Nb3WS4Se4 (Cm)

This crystal was derived from WSSe (Cm; itself made from WS2 by substitution) by replacing 75% of the W by Nb in an ordered pattern.

The geometry is from PBE+D3(BJ) (VASP, 450 eV cutoff) under symmetry constraints.

Computing times, on virtual CPUs of a shared server
Method | k-points | One run
PBE+D3(BJ) (VASP) | 9×6×9 | 4.3 min on 8 CPUs
One run is the wall time to compute the 12-atom cell from scratch, at fixed geometry with those k-points, plus any analysis of its bands, orbitals and charges, which differs between methods.

The density of states is a broadened average over interpolated bands, and can be 20% or more from the value at the Fermi level itself. The orbitals' densities at the program's own Fermi level add up to more than the PBE+D3(BJ) density of states. Two such values in three are over 10% too low, and some by half. The formation energy's elemental references include the S8 molecule.

The crystal is monoclinic (Cm). Its primitive cell in extended XYZ format, in Å:
12
Lattice="0 -3.3255 0 -1.2217 0 5.6336 -11.4303 1.6628 -5.3206" pbc="T T T"
S -7.29 -1.663 -2.506
S -5.366 0 2.77
S -1.736 -1.663 0.616
S -4.814 -1.663 -0.034
Se -2.216 0 3.463
Se -10.428 -1.663 -3.175
Se -7.723 0 0.418
Se -11.033 0 -0.304
Nb -4.115 -1.663 4.079
Nb -3.462 0 1.182
Nb -9.162 -1.663 -0.915
W -8.566 0 -3.716

Method | Formation energy (eV/atom) | Volume per atom (Å³) | Density of states within 0.4 eV of E_F (states/eV per atom)
PBE+D3(BJ) | −0.931 | 19.65 | 0.60

It has no band gap in PBE+D3(BJ). The tight-binding model GFN1-xTB disagrees on the volume per atom, giving 17.40 Å³.

Its PBE+D3(BJ) energy of mixing from WSSe and NbSSe in the Cm structure is +9 meV/atom.